Relaxed structures: GeBiSbS4

In GeBiSbS4, every Bi atom was replaced by Sc or In. Each began in the structure of GeBiSbS4, and the atoms and the lattice relaxed within its symmetry.

GeInSbS4 (R3m), held on the lattice of GeBiSbS4, relaxed in rVV10:
{"group": "R3m", "cell": {"a": 3.972, "c": 38.155}, "sites": [["Ge", "3a", 0, 0, 0.4328], ["In", "3a", 0, 0, 0.0015], ["S", "3a", 0, 0, 0.1303], ["S", "3a", 0, 0, 0.2908], ["S", "3a", 0, 0, 0.7016], ["S", "3a", 0, 0, 0.8697], ["Sb", "3a", 0, 0, 0.5734]]}
